Computed properties of ScAgZnAl (F-43m)

This crystal was derived from ScCuZnAl (F-43m) by replacing Cu by Ag.

Method
Our DFT code relaxed the cell in r2SCAN, with our DFT code's soft PAW datasets, plane waves to 500 eV, Gaussian smearing of 0.1 eV. A copy was also relaxed with the hybrid HSE06 (our DFT code).

Computing times, on virtual CPUs of a shared AMD EPYC server
Method | k-points | One run
r2SCAN (our DFT code) | 11×11×11 | 32 s on 1 CPU
SCAN (GPAW) | 11×11×11 | not given
HSE06 (our DFT code) | 9×9×9 | 44 s on 4 CPUs
One run is the wall time to compute the 4-atom cell from scratch, at fixed geometry with those k-points, plus any analysis of its bands, orbitals and charges, which differs between methods.

The plasma energy is the unscreened one, from the bands' slopes on the Fermi surface, which was sampled on a fine grid of its own, and not on the k-mesh. It is not the plasmon's energy, which is shifted by transitions between bands. Among metals that have been measured, Drude fits to optical data mostly come within 10% of such values for simple and noble metals. They are up to about 40% lower for transition metals and their compounds, and lower still for strongly correlated ones. The resistivity is only the part that phonons cause in a perfect, ordered crystal, by the Boltzmann equation with harmonic phonons and no thermal expansion. In tests, half of 74 compounds measured 1.1 to 2 times r2SCAN's value, or 1.2 to 2.1 times PBEsol's, in part from their defects. A quarter measured more, carbides often several times as much, and a few about a third less than was computed. HSE06 tends to make a metal's bands too wide and its moments too large, so a GGA is often nearer to measurement.

Properties
Property | r2SCAN | HSE06
Formation energy (eV/atom) | −0.348 | −0.335
Volume per atom (Å³) | 16.89 | 17.20
Resistivity from phonons at 300 K (mean over directions), in μΩ cm | 12.2 | n/a
Drude plasma energy (mean over directions), in eV | 5.66 | n/a

It has no band gap in r2SCAN. It has none in HSE06 either.

Stability
At 0 K, r2SCAN finds no imaginary vibration in a supercell of 256 atoms.

Structure
{"space_group": "F-43m (No. 216)", "abc_angstrom": [6.466, 6.466, 6.466], "angles": [90, 90, 90], "sites": [["Al", "4b", 0, 0, 0.5], ["Sc", "4a", 0, 0, 0], ["Ag", "4c", 0.25, 0.25, 0.25], ["Zn", "4d", 0.25, 0.25, 0.75]]}